Crystal record: Y2CN3Br (Cmmm)

The starting structure is that of La2CN3Cl (Cmmm), with La replaced by Y and Cl replaced by Br.

How was it computed?
The geometry is from PBE (Quantum ESPRESSO, 40 Ry cutoff) under symmetry constraints. Values from the machine-learned potential MACE-MPA-0 follow a separate relaxation.

Computing times, on virtual CPUs of a shared server
Method | k-points | One run
PBE (Quantum ESPRESSO) | 4×4×7 | 2.8 min on 6 CPUs
r2SCAN (Quantum ESPRESSO) | 4×4×7 | 10 min on 12 CPUs
MACE-MPA-0 | n/a | under 1 s on 1 CPU
One run is the wall time to compute the 14-atom cell from scratch, at fixed geometry with those k-points, plus any analysis of its bands, orbitals and charges, which differs between methods.

The formation energy's elemental references include the Br2 molecule and diamond-cubic C.

Where are the atoms?
Orthorhombic, Cmmm (No. 65), with a = 9.269 Å, b = 13.172 Å, c = 3.747 Å
C 4f (1/4, 1/4, 1/2)
N 4g (0.346, 0, 0), 8q (0.169, 0.3242, 1/2)
Br 4i (0, 0.1259, 0)
Y 4h (0.221, 0, 1/2), 4i (0, 0.3685, 0)

What does the calculation predict?
Formation energy (eV/atom): PBE gives −1.339, MACE-MPA-0 gives −1.359
Bulk modulus (GPa): PBE gives 85, MACE-MPA-0 gives 90
Shear modulus (GPa): PBE gives 29, MACE-MPA-0 gives 28

What is known of its stability?
At 0 K, PBE finds no imaginary vibration at the zone centre.